Relaxed structures: WS2

In WS2, every S atom was replaced by O, Se or Te. Each began in the structure of WS2, and the atoms and the lattice relaxed within its symmetry.

WO2 (R3m), relaxed in rev-vdW-DF2 (VASP):
{"group": "R3m", "cell": {"a": 2.832, "c": 14.986}, "sites": [["O", "3a", 0, 0, 0.2514], ["O", "3a", 0, 0, 0.4166], ["W", "3a", 0, 0, 0.0007]]}
